Relaxed structures: BaSe2S

In BaSe2S, every S atom was replaced by O or Te. Each began in the structure of BaSe2S, and the atoms and the lattice relaxed within its symmetry.

BaSe2S (P-421m), relaxed in PBEsol (VASP):
{"group": "P-42_1m", "cell": {"a": 7.048, "c": 4.247}, "sites": [["Ba", "2a", 0, 0, 0], ["S", "2c", 0, 0.5, 0.8009], ["Se", "4e", 0.1902, 0.6902, 0.5157]]}

BaSe2O (P-421m), unstable to distortion according to a learned potential, relaxed in PBEsol (VASP):
{"group": "P-42_1m", "cell": {"a": 6.659, "c": 4.441}, "sites": [["Ba", "2a", 0, 0, 0], ["O", "2c", 0, 0.5, 0.7365], ["Se", "4e", 0.1772, 0.6772, 0.5301]]}

BaSe2O (P-421m), unstable to distortion according to a learned potential, relaxed in r2SCAN (VASP):
{"group": "P-42_1m", "cell": {"a": 6.89, "c": 4.43}, "sites": [["Ba", "2a", 0, 0, 0], ["O", "2c", 0, 0.5, 0.7388], ["Se", "4e", 0.1697, 0.6697, 0.535]]}

BaSe2Te (P-421m), relaxed in PBEsol (VASP):
{"group": "P-42_1m", "cell": {"a": 7.45, "c": 4.033}, "sites": [["Ba", "2a", 0, 0, 0], ["Se", "4e", 0.1932, 0.6932, 0.4969], ["Te", "2c", 0, 0.5, 0.9227]]}

BaSe2Te (P-421m), relaxed in r2SCAN (VASP):
{"group": "P-42_1m", "cell": {"a": 7.584, "c": 4.227}, "sites": [["Ba", "2a", 0, 0, 0], ["Se", "4e", 0.195, 0.695, 0.5063], ["Te", "2c", 0, 0.5, 0.8651]]}
